Computed properties of Cr2CoGe (F-43m)

Cr2CoGe was built from Fe2CoGe (F-43m) by replacing Fe by Cr.

Method
The geometry is from PBEsol (GPAW, 650 eV cutoff) under symmetry constraints. Single-point runs followed with TASK (VASP). Values from the machine-learned potential SevenNet-0 follow a separate relaxation.

Computing times, on virtual CPUs of a shared Intel Xeon server
Method | k-points | One run
PBEsol (GPAW) | 11×11×11 | 2 min on 4 CPUs
r2SCAN (VASP) | 11×11×11 | not given
TASK (VASP) | 11×11×11 | not given
RPA@PBEsol (VASP) | n/a | not given
SevenNet-0 | n/a | under 1 s on 1 CPU
PBEsol+DMFT (w2dynamics) | 18×18×18 | not given
One run is the wall time to compute the 4-atom cell from scratch, at fixed geometry with those k-points, plus any analysis of its bands, orbitals and charges, which differs between methods. The RPA's time for a cell covers about twenty starts of its program, on the primitive cell and several k-meshes, which count as one run. DMFT's k-points and times are for primitive cells, which can have fewer atoms, and one run covers its bands and all the iterations of its loop.

The Fermi velocity is from interpolated bands, which at times puts it 10 to 20% too low. TASK is a meta-GGA for band gaps, whose exchange depends strongly on the kinetic energy density, with LDA correlation. The density of states is a broadened average over interpolated bands, and can be 20% or more from the value at the Fermi level itself. The spins were started parallel, and another order may lie lower.

Structure
The crystal is cubic (F-43m). Its primitive cell in extended XYZ format, in Å:
4
Lattice="0 2.8534 2.8534 2.8534 0 2.8534 2.8534 2.8534 0" pbc="T T T"
Cr 0 0 0
Cr 4.28 4.28 4.28
Co 2.853 2.853 2.853
Ge 1.427 1.427 1.427

Stability
At 0 K, SevenNet-0 finds it unstable against strain. The RPA's numerical error is about 5 meV per atom in a crystal with a clear gap and 15 in one without (40 in a magnetic metal), or at times three times that, so it doesn't resolve smaller differences. Its formation energies count from magnetic elements whose own energies can be 0.1 to 0.2 eV per atom off. In RPA@PBEsol (VASP), at the PBEsol geometry and so with some strain energy, this crystal's formation energy from the elements is 0.007 eV/atom.

Properties
Property | Method and value
Formation energy (eV/atom) | SevenNet-0 gives −0.118
Spin moment per atom (μB) | TASK gives 1.75
Volume per atom (Å³) | SevenNet-0 gives 12.01
Density of states at E_F (states/eV per atom) | TASK gives 0.56
Mean Fermi velocity (10⁵ m/s) | TASK gives 1.8

Dynamical mean-field theory (PBEsol+DMFT in w2dynamics; U = 7.3 eV and J = 0.88 eV on Co d; U = 4.5 eV and J = 0.7 eV on Cr d) describes the paramagnet at 600 K. Such results depend on U and J. The paramagnet is a metal whose quasiparticles are damped, so its mass enhancement is rough. It has a mass enhancement of 1.9 and unscreened d moments of up to 1.1 μB.